Relaxed structures: InGaSeTe

One point defect at a time was put into InGaSeTe: Se vacancy (next to 3 Ga); Te vacancy (next to 3 Ga). The perfect cell has 32 atoms. Its lattice was held, and the atoms relaxed.

InGaSeTe (P3m1), relaxed in PBE+D3(BJ) (GPAW):
{"group": "P3m1", "cell": {"a": 4.053, "c": 16.493}, "sites": [["Ga", "1a", 0, 0, 0.0848], ["Ga", "1c", "2/3", "1/3", 0.4147], ["In", "1a", 0, 0, 0.9271], ["In", "1c", "2/3", "1/3", 0.574], ["Se", "1a", 0, 0, 0.3512], ["Se", "1a", 0, 0, 0.6508], ["Te", "1b", "1/3", "2/3", 0.1633], ["Te", "1b", "1/3", "2/3", 0.8341]]}

A neutral Se vacancy (next to 3 Ga) in InGaSeTe (P3m1), 32-atom cell, relaxed in PBE+D3(BJ) (GPAW):
31
Lattice="8.1067 0 0 -4.0533 7.0206 0 0 0 16.4927" pbc="T T T"
Ga 2.028 1.132 1.363
Ga 6.081 1.147 1.399
Ga 0.014 4.65 1.389
Ga 4.041 4.65 1.39
Te 2.028 3.453 2.683
Te 6.081 3.494 2.675
Te -0.005 6.995 2.685
Te 4.062 6.995 2.686
Se 0.091 4.733 5.672
Se 3.962 4.733 5.672
Se 6.08 1.273 5.776
Ga -2.027 6.047 6.572
Ga 2.026 5.948 6.848
Ga 4.693 2.931 7.15
Ga -0.645 2.934 7.152
In -2.027 5.403 9.225
In 2.026 5.793 9.48
In 0.052 2.256 9.571
In 4.001 2.256 9.571
Se 2.026 0.858 10.563
Se 6.08 1.1 10.77
Se 0.027 4.625 10.781
Se 4.026 4.625 10.78
Te 2.028 3.457 13.727
Te 0.011 6.983 13.741
Te 4.045 6.983 13.741
Te 6.081 3.481 13.771
In 2.028 1.119 15.264
In 6.081 1.131 15.289
In 0.021 4.645 15.279
In 4.034 4.645 15.279

A neutral Te vacancy (next to 3 Ga) in InGaSeTe (P3m1), 32-atom cell, relaxed in PBE+D3(BJ) (GPAW):
{"group": "P3m1", "cell": {"a": 8.107, "c": 16.493}, "sites": [["Ga", "1b", "1/3", "2/3", 0.0896], ["Ga", "1c", "2/3", "1/3", 0.4102], ["Ga", "3d", 0.1668, 0.3335, 0.4138], ["Ga", "3d", 0.299, 0.1495, 0.0888], ["In", "1b", "1/3", "2/3", 0.9322], ["In", "1c", "2/3", "1/3", 0.57], ["In", "3d", 0.167, 0.334, 0.5731], ["In", "3d", 0.321, 0.1605, 0.928], ["Se", "1b", "1/3", "2/3", 0.3496], ["Se", "1b", "1/3", "2/3", 0.6509], ["Se", "3d", 0.3295, 0.1647, 0.3483], ["Se", "3d", 0.3355, 0.1678, 0.6489], ["Te", "1a", 0, 0, 0.8257], ["Te", "3d", 0, 0.5, 0.839], ["Te", "3d", 0.5021, 0.0042, 0.163]]}
